Computed properties of Mg2BeSTe2 (Imm2)

Mg2BeSTe2 was derived from Cd2HgSTe2 (Imm2; itself made from CdTe by substitution) by replacing Cd by Mg, then replacing Hg by Be.

Structure relaxed by r2SCAN in our DFT code. Also run on that structure: all-electron WC (FLEUR). Relaxed separately: the hybrid HSE06 (VASP) and PBEsol (VASP).

Computing times, on virtual CPUs of a shared AMD EPYC server
Method | k-points | One run
r2SCAN (our DFT code) | 6×6×6 | 52 s on 1 CPU
PBEsol (VASP) | 6×6×6 | not given
WC (FLEUR) | 6×6×6 | not given
HSE06 (VASP) | 4×4×4 | not given
One run is the wall time to compute the 6-atom cell from scratch, at fixed geometry with those k-points, plus any analysis of its bands, orbitals and charges, which differs between methods. Semilocal runs correct the energies, forces and stresses of HSE06 (VASP) for a coarse k-mesh, and a single run's time leaves them out.

Spin-orbit coupling is left out of the properties listed below, though the crystal holds Te. The formation energy's elemental references include the S8 molecule. The HSE06 k-mesh is coarse, which can put its gap about 0.05 eV off.

Band gap (eV): r2SCAN gives 2.24, HSE06 gives 2.50, PBEsol gives 1.56, WC gives 1.62
Formation energy (eV/atom): r2SCAN gives −0.945, HSE06 gives −0.904, PBEsol gives −0.751
Volume per atom (Å³): r2SCAN gives 26.14, HSE06 gives 25.93, PBEsol gives 25.71
Mean static permittivity: PBEsol gives 10.5
Bulk modulus (GPa): PBEsol gives 49
Harmonic-mean electron mass (m_e): r2SCAN gives 0.354, HSE06 gives 0.319, PBEsol gives 0.289
Mean electronic permittivity: r2SCAN gives 5.22, PBEsol gives 5.92
Shear modulus (GPa): PBEsol gives 16
Debye temperature from elasticity (K): PBEsol gives 234

In r2SCAN the gap is direct; the valence edge is mainly Te p.

At 0 K, r2SCAN finds no imaginary vibration at the zone centre.

The crystal is orthorhombic, Imm2 (No. 44), with a = 4.104 Å, b = 4.203 Å, c = 18.187 Å. Its sites are S 2b (1/2, 0, 0.0708); Mg 2a (0, 0, 0.3392), 2a (0, 0, 0.6432); Te 2b (0, 1/2, 0.2433), 2b (1/2, 0, 0.4403); Be 2a (0, 0, 0.0133). Be has 2 S at 2.30 and 2 Te at 2.49 Å.